Relaxed structures: Ni5ZnSe

In Ni5ZnSe, every Ni atom was replaced by Mg, Cu or Pt. Each began in the structure of Ni5ZnSe, and the atoms and the lattice relaxed within its symmetry.

Ni5ZnSe (P4/mmm), relaxed in PBEsol (our DFT code):
{"group": "P4/mmm", "cell": {"a": 3.577, "c": 6.481}, "sites": [["Ni", "1a", 0, 0, 0], ["Ni", "4i", 0, 0.5, 0.2682], ["Se", "1b", 0, 0, 0.5], ["Zn", "1c", 0.5, 0.5, 0]]}

Ni5ZnSe (P4/mmm), relaxed in AM05 (VASP):
{"group": "P4/mmm", "cell": {"a": 3.585, "c": 6.443}, "sites": [["Ni", "1a", 0, 0, 0], ["Ni", "4i", 0, 0.5, 0.2692], ["Se", "1b", 0, 0, 0.5], ["Zn", "1c", 0.5, 0.5, 0]]}

Ni5ZnSe (P4/mmm), relaxed in TM (VASP):
{"group": "P4/mmm", "cell": {"a": 3.575, "c": 6.512}, "sites": [["Ni", "1a", 0, 0, 0], ["Ni", "4i", 0, 0.5, 0.2685], ["Se", "1b", 0, 0, 0.5], ["Zn", "1c", 0.5, 0.5, 0]]}

Ni5ZnSe (P4/mmm), relaxed in r2SCAN+rVV10 (our DFT code):
{"group": "P4/mmm", "cell": {"a": 3.567, "c": 6.535}, "sites": [["Ni", "1a", 0, 0, 0], ["Ni", "4i", 0, 0.5, 0.2657], ["Se", "1b", 0, 0, 0.5], ["Zn", "1c", 0.5, 0.5, 0]]}

Ni5ZnSe (P4/mmm), relaxed in HSEsol (our DFT code):
{"group": "P4/mmm", "cell": {"a": 3.575, "c": 6.348}, "sites": [["Ni", "1a", 0, 0, 0], ["Ni", "4i", 0, 0.5, 0.2726], ["Se", "1b", 0, 0, 0.5], ["Zn", "1c", 0.5, 0.5, 0]]}

Ni5ZnSe (P4/mmm), relaxed in HSE06 (our DFT code):
{"group": "P4/mmm", "cell": {"a": 3.614, "c": 6.428}, "sites": [["Ni", "1a", 0, 0, 0], ["Ni", "4i", 0, 0.5, 0.2726], ["Se", "1b", 0, 0, 0.5], ["Zn", "1c", 0.5, 0.5, 0]]}

Ni5ZnSe (P4/mmm), relaxed in LDA (SIESTA):
{"group": "P4/mmm", "cell": {"a": 3.52, "c": 6.582}, "sites": [["Ni", "1a", 0, 0, 0], ["Ni", "4i", 0, 0.5, 0.26], ["Se", "1b", 0, 0, 0.5], ["Zn", "1c", 0.5, 0.5, 0]]}

Mg5ZnSe (P4/mmm), unstable to distortion according to a learned potential, relaxed in PBEsol (our DFT code):
{"group": "P4/mmm", "cell": {"a": 4.339, "c": 8.061}, "sites": [["Mg", "1a", 0, 0, 0], ["Mg", "4i", 0, 0.5, 0.2545], ["Se", "1b", 0, 0, 0.5], ["Zn", "1c", 0.5, 0.5, 0]]}

Mg5ZnSe (P4/mmm), unstable to distortion according to a learned potential, relaxed in AM05 (VASP):
{"group": "P4/mmm", "cell": {"a": 4.329, "c": 8.134}, "sites": [["Mg", "1a", 0, 0, 0], ["Mg", "4i", 0, 0.5, 0.2549], ["Se", "1b", 0, 0, 0.5], ["Zn", "1c", 0.5, 0.5, 0]]}

Mg5ZnSe (P4/mmm), unstable to distortion according to a learned potential, relaxed in r2SCAN+rVV10 (our DFT code):
{"group": "P4/mmm", "cell": {"a": 4.344, "c": 8.048}, "sites": [["Mg", "1a", 0, 0, 0], ["Mg", "4i", 0, 0.5, 0.2506], ["Se", "1b", 0, 0, 0.5], ["Zn", "1c", 0.5, 0.5, 0]]}

Mg5ZnSe (P4/mmm), unstable to distortion according to a learned potential, relaxed in HSEsol (our DFT code):
{"group": "P4/mmm", "cell": {"a": 4.362, "c": 8.028}, "sites": [["Mg", "1a", 0, 0, 0], ["Mg", "4i", 0, 0.5, 0.2536], ["Se", "1b", 0, 0, 0.5], ["Zn", "1c", 0.5, 0.5, 0]]}

Mg5ZnSe (P4/mmm), unstable to distortion according to a learned potential, relaxed in HSE06 (our DFT code):
{"group": "P4/mmm", "cell": {"a": 4.389, "c": 8.115}, "sites": [["Mg", "1a", 0, 0, 0], ["Mg", "4i", 0, 0.5, 0.2536], ["Se", "1b", 0, 0, 0.5], ["Zn", "1c", 0.5, 0.5, 0]]}

Mg5ZnSe (P4/mmm), unstable to distortion according to a learned potential, relaxed in LDA (SIESTA):
{"group": "P4/mmm", "cell": {"a": 4.329, "c": 7.917}, "sites": [["Mg", "1a", 0, 0, 0], ["Mg", "4i", 0, 0.5, 0.2469], ["Se", "1b", 0, 0, 0.5], ["Zn", "1c", 0.5, 0.5, 0]]}

Cu5ZnSe (P4/mmm), relaxed in PBEsol (our DFT code):
{"group": "P4/mmm", "cell": {"a": 3.634, "c": 7.087}, "sites": [["Cu", "1a", 0, 0, 0], ["Cu", "4i", 0, 0.5, 0.2523], ["Se", "1b", 0, 0, 0.5], ["Zn", "1c", 0.5, 0.5, 0]]}

Cu5ZnSe (P4/mmm), relaxed in AM05 (VASP):
{"group": "P4/mmm", "cell": {"a": 3.642, "c": 7.07}, "sites": [["Cu", "1a", 0, 0, 0], ["Cu", "4i", 0, 0.5, 0.2529], ["Se", "1b", 0, 0, 0.5], ["Zn", "1c", 0.5, 0.5, 0]]}

Cu5ZnSe (P4/mmm), relaxed in TM (VASP):
{"group": "P4/mmm", "cell": {"a": 3.608, "c": 7.143}, "sites": [["Cu", "1a", 0, 0, 0], ["Cu", "4i", 0, 0.5, 0.2535], ["Se", "1b", 0, 0, 0.5], ["Zn", "1c", 0.5, 0.5, 0]]}

Cu5ZnSe (P4/mmm), relaxed in r2SCAN+rVV10 (our DFT code):
{"group": "P4/mmm", "cell": {"a": 3.641, "c": 7.096}, "sites": [["Cu", "1a", 0, 0, 0], ["Cu", "4i", 0, 0.5, 0.2515], ["Se", "1b", 0, 0, 0.5], ["Zn", "1c", 0.5, 0.5, 0]]}

Cu5ZnSe (P4/mmm), relaxed in HSEsol (our DFT code):
{"group": "P4/mmm", "cell": {"a": 3.673, "c": 7.012}, "sites": [["Cu", "1a", 0, 0, 0], ["Cu", "4i", 0, 0.5, 0.2571], ["Se", "1b", 0, 0, 0.5], ["Zn", "1c", 0.5, 0.5, 0]]}

Cu5ZnSe (P4/mmm), relaxed in HSE06 (our DFT code):
{"group": "P4/mmm", "cell": {"a": 3.726, "c": 7.108}, "sites": [["Cu", "1a", 0, 0, 0], ["Cu", "4i", 0, 0.5, 0.2575], ["Se", "1b", 0, 0, 0.5], ["Zn", "1c", 0.5, 0.5, 0]]}

Cu5ZnSe (P4/mmm), relaxed in LDA (SIESTA):
{"group": "P4/mmm", "cell": {"a": 3.573, "c": 7.119}, "sites": [["Cu", "1a", 0, 0, 0], ["Cu", "4i", 0, 0.5, 0.2471], ["Se", "1b", 0, 0, 0.5], ["Zn", "1c", 0.5, 0.5, 0]]}

Pt5ZnSe (P4/mmm), relaxed in PBEsol (our DFT code):
{"group": "P4/mmm", "cell": {"a": 3.897, "c": 7.264}, "sites": [["Pt", "1a", 0, 0, 0], ["Pt", "4i", 0, 0.5, 0.2652], ["Se", "1b", 0, 0, 0.5], ["Zn", "1c", 0.5, 0.5, 0]]}

Pt5ZnSe (P4/mmm), relaxed in AM05 (VASP):
{"group": "P4/mmm", "cell": {"a": 3.893, "c": 7.227}, "sites": [["Pt", "1a", 0, 0, 0], ["Pt", "4i", 0, 0.5, 0.2659], ["Se", "1b", 0, 0, 0.5], ["Zn", "1c", 0.5, 0.5, 0]]}

Pt5ZnSe (P4/mmm), relaxed in r2SCAN+rVV10 (our DFT code):
{"group": "P4/mmm", "cell": {"a": 3.908, "c": 7.259}, "sites": [["Pt", "1a", 0, 0, 0], ["Pt", "4i", 0, 0.5, 0.2652], ["Se", "1b", 0, 0, 0.5], ["Zn", "1c", 0.5, 0.5, 0]]}

Pt5ZnSe (P4/mmm), relaxed in HSEsol (our DFT code):
{"group": "P4/mmm", "cell": {"a": 3.908, "c": 7.052}, "sites": [["Pt", "1a", 0, 0, 0], ["Pt", "4i", 0, 0.5, 0.2714], ["Se", "1b", 0, 0, 0.5], ["Zn", "1c", 0.5, 0.5, 0]]}

Pt5ZnSe (P4/mmm), relaxed in HSE06 (our DFT code):
{"group": "P4/mmm", "cell": {"a": 3.942, "c": 7.109}, "sites": [["Pt", "1a", 0, 0, 0], ["Pt", "4i", 0, 0.5, 0.2712], ["Se", "1b", 0, 0, 0.5], ["Zn", "1c", 0.5, 0.5, 0]]}

Pt5ZnSe (P4/mmm), relaxed in LDA (SIESTA):
{"group": "P4/mmm", "cell": {"a": 3.855, "c": 7.394}, "sites": [["Pt", "1a", 0, 0, 0], ["Pt", "4i", 0, 0.5, 0.2578], ["Se", "1b", 0, 0, 0.5], ["Zn", "1c", 0.5, 0.5, 0]]}

Cu5ZnSe (P4/mmm), held on the lattice of Ni5ZnSe, relaxed in r2SCAN (our DFT code):
{"group": "P4/mmm", "cell": {"a": 3.582, "c": 6.556}, "sites": [["Cu", "1a", 0, 0, 0], ["Cu", "4i", 0, 0.5, 0.256], ["Se", "1b", 0, 0, 0.5], ["Zn", "1c", 0.5, 0.5, 0]]}

Cu5ZnSe (P4/mmm), held on the lattice of Ni5ZnSe, relaxed in PBEsol (our DFT code):
{"group": "P4/mmm", "cell": {"a": 3.577, "c": 6.481}, "sites": [["Cu", "1a", 0, 0, 0], ["Cu", "4i", 0, 0.5, 0.2573], ["Se", "1b", 0, 0, 0.5], ["Zn", "1c", 0.5, 0.5, 0]]}

Cu5ZnSe (P4/mmm), held on the lattice of Ni5ZnSe, relaxed in AM05 (VASP):
{"group": "P4/mmm", "cell": {"a": 3.585, "c": 6.443}, "sites": [["Cu", "1a", 0, 0, 0], ["Cu", "4i", 0, 0.5, 0.2579], ["Se", "1b", 0, 0, 0.5], ["Zn", "1c", 0.5, 0.5, 0]]}

Cu5ZnSe (P4/mmm), held on the lattice of Ni5ZnSe, relaxed in r2SCAN+rVV10 (our DFT code):
{"group": "P4/mmm", "cell": {"a": 3.567, "c": 6.535}, "sites": [["Cu", "1a", 0, 0, 0], ["Cu", "4i", 0, 0.5, 0.2562], ["Se", "1b", 0, 0, 0.5], ["Zn", "1c", 0.5, 0.5, 0]]}

Cu5ZnSe (P4/mmm), held on the lattice of Ni5ZnSe, relaxed in HSEsol (our DFT code):
{"group": "P4/mmm", "cell": {"a": 3.575, "c": 6.348}, "sites": [["Cu", "1a", 0, 0, 0], ["Cu", "4i", 0, 0.5, 0.2608], ["Se", "1b", 0, 0, 0.5], ["Zn", "1c", 0.5, 0.5, 0]]}

Cu5ZnSe (P4/mmm), held on the lattice of Ni5ZnSe, relaxed in HSE06 (our DFT code):
{"group": "P4/mmm", "cell": {"a": 3.614, "c": 6.428}, "sites": [["Cu", "1a", 0, 0, 0], ["Cu", "4i", 0, 0.5, 0.261], ["Se", "1b", 0, 0, 0.5], ["Zn", "1c", 0.5, 0.5, 0]]}

Cu5ZnSe (P4/mmm), held on the lattice of Ni5ZnSe, relaxed in LDA (SIESTA):
{"group": "P4/mmm", "cell": {"a": 3.519, "c": 6.585}, "sites": [["Cu", "1a", 0, 0, 0], ["Cu", "4i", 0, 0.5, 0.2518], ["Se", "1b", 0, 0, 0.5], ["Zn", "1c", 0.5, 0.5, 0]]}
